Relaxed structures: Co4CuAl5

The amount of Sn in Co4CuAl5 was varied, by putting it in place of one Al atom (site 1 of 3) in cells of 50, 20 and 10 atoms. In each cell the atoms and the lattice relaxed.

Co4CuAl5 (P4/mmm), relaxed in LDA (GPAW):
{"group": "P4/mmm", "cell": {"a": 2.799, "c": 14.384}, "sites": [["Al", "1d", 0.5, 0.5, 0.5], ["Al", "2h", 0.5, 0.5, 0.1096], ["Al", "2h", 0.5, 0.5, 0.3045], ["Co", "2g", 0, 0, 0.2062], ["Co", "2g", 0, 0, 0.4025], ["Cu", "1a", 0, 0, 0]]}

Co4CuAl5 (P4/mmm), relaxed in MS2 (GPAW):
{"group": "P4/mmm", "cell": {"a": 2.824, "c": 14.555}, "sites": [["Al", "1d", 0.5, 0.5, 0.5], ["Al", "2h", 0.5, 0.5, 0.1089], ["Al", "2h", 0.5, 0.5, 0.3047], ["Co", "2g", 0, 0, 0.2069], ["Co", "2g", 0, 0, 0.4028], ["Cu", "1a", 0, 0, 0]]}

Co4CuAl5 (P4/mmm), relaxed in HSE06 (our DFT code):
{"group": "P4/mmm", "cell": {"a": 2.808, "c": 14.575}, "sites": [["Al", "1d", 0.5, 0.5, 0.5], ["Al", "2h", 0.5, 0.5, 0.112], ["Al", "2h", 0.5, 0.5, 0.3062], ["Co", "2g", 0, 0, 0.209], ["Co", "2g", 0, 0, 0.4035], ["Cu", "1a", 0, 0, 0]]}

Sn substituting for Al (site 1 of 3) in Co4CuAl5 (P4/mmm), 4% Sn, relaxed in r2SCAN (our DFT code):
{"group": "P4/m", "cell": {"a": 6.342, "c": 14.573}, "sites": [["Al", "2h", 0.5, 0.5, 0.1084], ["Al", "2h", 0.5, 0.5, 0.3002], ["Al", "4k", 0.0945, 0.2967, 0.5], ["Al", "8l", 0.1001, 0.2998, 0.1087], ["Al", "8l", 0.1007, 0.2992, 0.3025], ["Co", "2g", 0, 0, 0.205], ["Co", "2g", 0, 0, 0.4012], ["Co", "8l", 0.1949, 0.6015, 0.3998], ["Co", "8l", 0.1996, 0.5999, 0.2048], ["Cu", "1a", 0, 0, 0], ["Cu", "4j", 0.1996, 0.6, 0], ["Sn", "1d", 0.5, 0.5, 0.5]]}

Sn substituting for Al (site 1 of 3) in Co4CuAl5 (P4/mmm), 4% Sn, relaxed in PBEsol (our DFT code):
{"group": "P4/m", "cell": {"a": 6.338, "c": 14.575}, "sites": [["Al", "2h", 0.5, 0.5, 0.1087], ["Al", "2h", 0.5, 0.5, 0.3004], ["Al", "4k", 0.0947, 0.2968, 0.5], ["Al", "8l", 0.1002, 0.2998, 0.109], ["Al", "8l", 0.1008, 0.2991, 0.3025], ["Co", "2g", 0, 0, 0.2048], ["Co", "2g", 0, 0, 0.4011], ["Co", "8l", 0.1949, 0.6014, 0.3998], ["Co", "8l", 0.1996, 0.5999, 0.2047], ["Cu", "1a", 0, 0, 0], ["Cu", "4j", 0.1996, 0.5999, 0], ["Sn", "1d", 0.5, 0.5, 0.5]]}

Sn substituting for Al (site 1 of 3) in Co4CuAl5 (P4/mmm), 4% Sn, relaxed in HSE06 (our DFT code):
{"group": "P4/m", "cell": {"a": 6.306, "c": 14.635}, "sites": [["Al", "2h", 0.5, 0.5, 0.1106], ["Al", "2h", 0.5, 0.5, 0.3013], ["Al", "4k", 0.0941, 0.2968, 0.5], ["Al", "8l", 0.1001, 0.2998, 0.1111], ["Al", "8l", 0.1004, 0.2992, 0.3038], ["Co", "2g", 0, 0, 0.2074], ["Co", "2g", 0, 0, 0.4022], ["Co", "8l", 0.195, 0.6015, 0.4007], ["Co", "8l", 0.1997, 0.5999, 0.2072], ["Cu", "1a", 0, 0, 0], ["Cu", "4j", 0.1995, 0.6, 0], ["Sn", "1d", 0.5, 0.5, 0.5]]}

Sn substituting for Al (site 1 of 3) in Co4CuAl5 (P4/mmm), 10% Sn, relaxed in r2SCAN (our DFT code):
{"group": "I4/mmm", "cell": {"a": 3.998, "c": 29.892}, "sites": [["Al", "2a", 0, 0, 0], ["Al", "4e", 0, 0, 0.1011], ["Al", "4e", 0, 0, 0.1965], ["Al", "4e", 0, 0, 0.3033], ["Al", "4e", 0, 0, 0.3978], ["Co", "8g", 0, 0.5, 0.0537], ["Co", "8g", 0, 0.5, 0.1498], ["Cu", "4d", 0, 0.5, 0.25], ["Sn", "2b", 0, 0, 0.5]]}

Sn substituting for Al (site 1 of 3) in Co4CuAl5 (P4/mmm), 10% Sn, relaxed in PBEsol (our DFT code):
{"group": "I4/mmm", "cell": {"a": 3.996, "c": 29.861}, "sites": [["Al", "2a", 0, 0, 0], ["Al", "4e", 0, 0, 0.101], ["Al", "4e", 0, 0, 0.1964], ["Al", "4e", 0, 0, 0.3034], ["Al", "4e", 0, 0, 0.3979], ["Co", "8g", 0, 0.5, 0.0535], ["Co", "8g", 0, 0.5, 0.1498], ["Cu", "4d", 0, 0.5, 0.25], ["Sn", "2b", 0, 0, 0.5]]}

Sn substituting for Al (site 1 of 3) in Co4CuAl5 (P4/mmm), 10% Sn, relaxed in HSE06 (our DFT code):
{"group": "I4/mmm", "cell": {"a": 3.962, "c": 30.271}, "sites": [["Al", "2a", 0, 0, 0], ["Al", "4e", 0, 0, 0.1001], ["Al", "4e", 0, 0, 0.1948], ["Al", "4e", 0, 0, 0.305], ["Al", "4e", 0, 0, 0.3989], ["Co", "8g", 0, 0.5, 0.054], ["Co", "8g", 0, 0.5, 0.1491], ["Cu", "4d", 0, 0.5, 0.25], ["Sn", "2b", 0, 0, 0.5]]}

Sn substituting for Al (site 1 of 3) in Co4CuAl5 (P4/mmm), 20% Sn, relaxed in r2SCAN (our DFT code):
10
Lattice="2.8469 0 0 0 2.8469 0 0 0 15.172" pbc="T T T"
Cu 0 0 0
Al 1.423 1.423 1.575
Co 0 0 2.967
Al 1.423 1.423 4.399
Co 0 0 5.838
Sn 1.423 1.423 7.586
Co 0 0 9.334
Al 1.423 1.423 10.773
Co 0 0 12.205
Al 1.423 1.423 13.597

Sn substituting for Al (site 1 of 3) in Co4CuAl5 (P4/mmm), 20% Sn, relaxed in PBEsol (our DFT code):
10
Lattice="2.8489 0 0 0 2.8489 0 0 0 15.1059" pbc="T T T"
Cu 0 0 0
Al 1.424 1.424 1.573
Co 0 0 2.961
Al 1.424 1.424 4.388
Co 0 0 5.826
Sn 1.424 1.424 7.553
Co 0 0 9.28
Al 1.424 1.424 10.718
Co 0 0 12.145
Al 1.424 1.424 13.533

Sn substituting for Al (site 1 of 3) in Co4CuAl5 (P4/mmm), 20% Sn, relaxed in LDA (GPAW):
10
Lattice="2.8283 0 0 0 2.8283 0 0 0 14.9193" pbc="T T T"
Cu 0 0 0
Al 1.414 1.414 1.554
Co 0 0 2.927
Al 1.414 1.414 4.339
Co 0 0 5.764
Sn 1.414 1.414 7.46
Co 0 0 9.155
Al 1.414 1.414 10.58
Co 0 0 11.993
Al 1.414 1.414 13.365

Sn substituting for Al (site 1 of 3) in Co4CuAl5 (P4/mmm), 20% Sn, relaxed in MS2 (GPAW):
10
Lattice="2.8359 0 0 0 2.8359 0 0 0 15.2764" pbc="T T T"
Cu 0 0 0
Al 1.418 1.418 1.581
Co 0 0 2.995
Al 1.418 1.418 4.438
Co 0 0 5.882
Sn 1.418 1.418 7.638
Co 0 0 9.395
Al 1.418 1.418 10.838
Co 0 0 12.282
Al 1.418 1.418 13.695

Sn substituting for Al (site 1 of 3) in Co4CuAl5 (P4/mmm), 20% Sn, relaxed in HSE06 (our DFT code):
10
Lattice="2.8239 0 0 0 2.8239 0 0 0 15.3142" pbc="T T T"
Cu 0 0 0
Al 1.412 1.412 1.633
Co 0 0 3.021
Al 1.412 1.412 4.47
Co 0 0 5.892
Sn 1.412 1.412 7.657
Co 0 0 9.423
Al 1.412 1.412 10.844
Co 0 0 12.294
Al 1.412 1.412 13.681
